Relaxed structures: Ag4Br3Cl

In Ag4Br3Cl, every Ag atom was replaced by Li, Na or Cu. Each began in the structure of Ag4Br3Cl, and the atoms and the lattice relaxed within its symmetry.

Ag4Br3Cl (Pm-3m), relaxed in r2SCAN (VASP):
{"group": "Pm-3m", "cell": {"a": 5.728}, "sites": [["Ag", "1a", 0, 0, 0], ["Ag", "3c", 0, 0.5, 0.5], ["Br", "3d", 0, 0, 0.5], ["Cl", "1b", 0.5, 0.5, 0.5]]}

Li4Br3Cl (Pm-3m), relaxed in PBE (GPAW):
{"group": "Pm-3m", "cell": {"a": 5.431}, "sites": [["Br", "3d", 0, 0, 0.5], ["Cl", "1b", 0.5, 0.5, 0.5], ["Li", "1a", 0, 0, 0], ["Li", "3c", 0, 0.5, 0.5]]}

Li4Br3Cl (Pm-3m), relaxed in PBEsol (VASP):
{"group": "Pm-3m", "cell": {"a": 5.339}, "sites": [["Br", "3d", 0, 0, 0.5], ["Cl", "1b", 0.5, 0.5, 0.5], ["Li", "1a", 0, 0, 0], ["Li", "3c", 0, 0.5, 0.5]]}

Li4Br3Cl (Pm-3m), relaxed in r2SCAN (VASP):
{"group": "Pm-3m", "cell": {"a": 5.372}, "sites": [["Br", "3d", 0, 0, 0.5], ["Cl", "1b", 0.5, 0.5, 0.5], ["Li", "1a", 0, 0, 0], ["Li", "3c", 0, 0.5, 0.5]]}

Na4Br3Cl (Pm-3m), relaxed in PBE (GPAW):
{"group": "Pm-3m", "cell": {"a": 5.956}, "sites": [["Br", "3d", 0, 0, 0.5], ["Cl", "1b", 0.5, 0.5, 0.5], ["Na", "1a", 0, 0, 0], ["Na", "3c", 0, 0.5, 0.5]]}

Cu4Br3Cl (Pm-3m), unstable to distortion according to a learned potential, relaxed in PBEsol (VASP):
{"group": "Pm-3m", "cell": {"a": 5.208}, "sites": [["Br", "3d", 0, 0, 0.5], ["Cl", "1b", 0.5, 0.5, 0.5], ["Cu", "1a", 0, 0, 0], ["Cu", "3c", 0, 0.5, 0.5]]}

Cu4Br3Cl (Pm-3m), unstable to distortion according to a learned potential, relaxed in r2SCAN (VASP):
{"group": "Pm-3m", "cell": {"a": 5.291}, "sites": [["Br", "3d", 0, 0, 0.5], ["Cl", "1b", 0.5, 0.5, 0.5], ["Cu", "1a", 0, 0, 0], ["Cu", "3c", 0, 0.5, 0.5]]}

Na4Br3Cl (Pm-3m), held on the lattice of Ag4Br3Cl, relaxed in PBE (GPAW):
{"group": "Pm-3m", "cell": {"a": 5.793}, "sites": [["Br", "3d", 0, 0, 0.5], ["Cl", "1b", 0.5, 0.5, 0.5], ["Na", "1a", 0, 0, 0], ["Na", "3c", 0, 0.5, 0.5]]}

Na4Br3Cl (Pm-3m), held on the lattice of Ag4Br3Cl, relaxed in PBEsol (VASP):
{"group": "Pm-3m", "cell": {"a": 5.621}, "sites": [["Br", "3d", 0, 0, 0.5], ["Cl", "1b", 0.5, 0.5, 0.5], ["Na", "1a", 0, 0, 0], ["Na", "3c", 0, 0.5, 0.5]]}

Na4Br3Cl (Pm-3m), held on the lattice of Ag4Br3Cl, relaxed in r2SCAN (VASP):
{"group": "Pm-3m", "cell": {"a": 5.728}, "sites": [["Br", "3d", 0, 0, 0.5], ["Cl", "1b", 0.5, 0.5, 0.5], ["Na", "1a", 0, 0, 0], ["Na", "3c", 0, 0.5, 0.5]]}
